Magnetic moments of La5Fe2Al3 (Cmcm)

The starting structure is that of La5Ni2Al3 (Cmcm), with Ni replaced by Fe.

VASP relaxed the atoms and the lattice in PBE, with PBE PAW potentials (Al, Fe_pv, La), a 520 eV cutoff, Gaussian smearing of 0.1 eV and 4×4×3 k-points along the computed cell's own vectors. The spins are collinear and spin–orbit coupling is left out, so no moment has an orbital part. An atom's moment is the part within a sphere round it, so the atoms' moments needn't add up to the cell's. In a test, such moments on V to Ni lay typically 0.2 to 0.4 μB from measured ordered moments. In a test, a search of spin orders like the one below ended with antiparallel spins for three in four known antiferromagnets, and with parallel ones for seven in eight ferromagnets.

Computing times, on virtual CPUs of a shared Intel Xeon server
Method | k-points | Work | Runs | Total CPU time
PBE (VASP) | 4×4×3 | 1 cell of 20 atoms, relaxed | 6 | 9.8 h
A total includes any relaxation, mostly from another method's geometry, and further runs for band edges, spin states, other properties or references, whose cells and meshes can differ.

The PBE formation energy is against the pure elements, each relaxed by the same method, and has no fitted corrections. In a test on known compounds, such values lay typically 0.05 eV per atom from measured enthalpies, and over 0.18 in one case of ten. It doesn't show whether the crystal is stable against other compounds.

The crystal is orthorhombic (Cmcm). Its 20-atom cell in POSCAR format:
La5Fe2Al3
1.0
7.2031 -3.3844 0
7.2031 3.3844 0
0 0 10.5877
Al Fe La
6 4 10
Direct
0.3707 0.6293 0.25
0.1535 0.1535 0.5
0.1535 0.1535 0
0.6293 0.3707 0.75
0.8465 0.8465 0.5
0.8465 0.8465 0
0.1521 0.8479 0.0555
0.1521 0.8479 0.4445
0.8479 0.1521 0.5555
0.8479 0.1521 0.9445
0.6202 0.6202 0.5
0.5452 0.0289 0.75
0.3798 0.3798 0
0.3798 0.3798 0.5
0.4548 0.9711 0.25
0.6202 0.6202 0
0.8887 0.1113 0.25
0.0289 0.5452 0.25
0.9711 0.4548 0.75
0.1113 0.8887 0.75

Spin moments in μB, in the same order of atoms:
PBE: −0.02 0.00 0.00 −0.02 0.00 0.00 1.32 1.32 1.32 1.32 −0.06 −0.03 −0.06 −0.06 −0.03 −0.06 −0.11 −0.03 −0.03 −0.11

Property | Method and value
Net spin moment of the 20-atom cell | PBE gives 4.21 μB
Formation energy | PBE gives −0.211 eV/atom
Volume | PBE gives 25.81 Å³ per atom

In PBE the state given has parallel spins, and no gap or one of under 0.1 eV. Its spins started with sizes of 3 μB on Fe. The crystal was first relaxed from a start with parallel spins, and two other patterns of signs were then tried at that geometry. The first state is the one given. The nearest other had antiparallel spins that cancel, and lay within 1 meV per atom of Fe of it, above or below. So small a difference leaves the true order open. The relaxation kept the symmetry of the atoms and their starting spins. Any distortions of under 0.02 Å were then averaged out.